Relaxed structures: Bi2Fe4O9

In Bi2Fe4O9, one O atom in 18 (site 1 of 4) was replaced by P or Cl. All runs used one cell of 30 atoms, in which the atoms and the lattice relaxed.

P substituting for O (site 1 of 4) in Bi2Fe4O9 (Pbam), 1 in 18, spin-polarized, not the ground state, relaxed in r2SCAN (doubtful: the run may have ended in a false, metastable or unconverged electronic or spin state):
{"group": "P2/m", "cell": {"a": 8.137, "b": 6.046, "c": 8.474, "beta": 90.33}, "sites": [["Bi", "2m", 0.1791, 0, 0.6748], ["Bi", "2m", 0.325, 0, 0.1722], ["Fe", "2i", 0, 0.2564, 0], ["Fe", "2l", 0.5, 0.2569, 0.5], ["Fe", "2n", 0.1629, 0.5, 0.319], ["Fe", "2n", 0.3507, 0.5, 0.8343], ["O", "1e", 0.5, 0.5, 0], ["O", "2m", 0.1492, 0, 0.9285], ["O", "2m", 0.3519, 0, 0.4279], ["O", "2n", 0.1313, 0.5, 0.904], ["O", "2n", 0.3746, 0.5, 0.3991], ["O", "4o", 0.1375, 0.2403, 0.1993], ["O", "4o", 0.3648, 0.2417, 0.7044], ["P", "1f", 0, 0.5, 0.5]]}

P substituting for O (site 1 of 4) in Bi2Fe4O9 (Pbam), 1 in 18, spin-polarized, not the ground state, relaxed in PBEsol (doubtful):
{"group": "P2/m", "cell": {"a": 7.979, "b": 5.678, "c": 8.273, "beta": 91.1}, "sites": [["Bi", "2m", 0.1658, 0, 0.6552], ["Bi", "2m", 0.341, 0, 0.1551], ["Fe", "2i", 0, 0.26, 0], ["Fe", "2l", 0.5, 0.2569, 0.5], ["Fe", "2n", 0.1698, 0.5, 0.3188], ["Fe", "2n", 0.3441, 0.5, 0.8324], ["O", "1e", 0.5, 0.5, 0], ["O", "2m", 0.1381, 0, 0.9219], ["O", "2m", 0.3595, 0, 0.4214], ["O", "2n", 0.1271, 0.5, 0.9076], ["O", "2n", 0.3745, 0.5, 0.4096], ["O", "4o", 0.138, 0.2454, 0.1867], ["O", "4o", 0.3723, 0.2418, 0.6929], ["P", "1f", 0, 0.5, 0.5]]}

Cl substituting for O (site 1 of 4) in Bi2Fe4O9 (Pbam), 1 in 18, spin-polarized, not the ground state, relaxed in r2SCAN:
{"group": "P2/m", "cell": {"a": 8.145, "b": 6.114, "c": 8.548, "beta": 90.83}, "sites": [["Bi", "2m", 0.1807, 0, 0.6763], ["Bi", "2m", 0.3342, 0, 0.1705], ["Cl", "1f", 0, 0.5, 0.5], ["Fe", "2i", 0, 0.254, 0], ["Fe", "2l", 0.5, 0.2554, 0.5], ["Fe", "2n", 0.1798, 0.5, 0.2919], ["Fe", "2n", 0.3484, 0.5, 0.8333], ["O", "1e", 0.5, 0.5, 0], ["O", "2m", 0.1473, 0, 0.9244], ["O", "2m", 0.3549, 0, 0.4234], ["O", "2n", 0.128, 0.5, 0.9018], ["O", "2n", 0.379, 0.5, 0.3985], ["O", "4o", 0.1447, 0.2327, 0.1938], ["O", "4o", 0.3647, 0.2416, 0.7054]]}

Cl substituting for O (site 1 of 4) in Bi2Fe4O9 (Pbam), 1 in 18, spin-polarized, not the ground state, relaxed in PBEsol (doubtful):
{"group": "P2/m", "cell": {"a": 7.924, "b": 5.811, "c": 8.38, "beta": 90.09}, "sites": [["Bi", "2m", 0.1715, 0, 0.3367], ["Bi", "2m", 0.3436, 0, 0.842], ["Cl", "1f", 0, 0.5, 0.5], ["Fe", "2i", 0, 0.2548, 0], ["Fe", "2l", 0.5, 0.257, 0.5], ["Fe", "2n", 0.1897, 0.5, 0.7075], ["Fe", "2n", 0.3458, 0.5, 0.1666], ["O", "1e", 0.5, 0.5, 0], ["O", "2m", 0.1406, 0, 0.077], ["O", "2m", 0.3617, 0, 0.5777], ["O", "2n", 0.1256, 0.5, 0.0885], ["O", "2n", 0.377, 0.5, 0.5846], ["O", "4o", 0.1376, 0.2359, 0.8162], ["O", "4o", 0.3705, 0.2439, 0.3056]]}

Cl substituting for O (site 1 of 4) in Bi2Fe4O9 (Pbam), 1 in 18, spin-polarized, not the ground state, relaxed in HISS:
{"group": "P2/m", "cell": {"a": 8.139, "b": 6.103, "c": 8.461, "beta": 90.35}, "sites": [["Bi", "2m", 0.1802, 0, 0.6744], ["Bi", "2m", 0.3268, 0, 0.169], ["Cl", "1f", 0, 0.5, 0.5], ["Fe", "2i", 0, 0.2538, 0], ["Fe", "2l", 0.5, 0.2557, 0.5], ["Fe", "2n", 0.1854, 0.5, 0.2897], ["Fe", "2n", 0.3498, 0.5, 0.8331], ["O", "1e", 0.5, 0.5, 0], ["O", "2m", 0.1446, 0, 0.9219], ["O", "2m", 0.3583, 0, 0.4208], ["O", "2n", 0.1308, 0.5, 0.9077], ["O", "2n", 0.3852, 0.5, 0.396], ["O", "4o", 0.1415, 0.2297, 0.1939], ["O", "4o", 0.3596, 0.2426, 0.703]]}
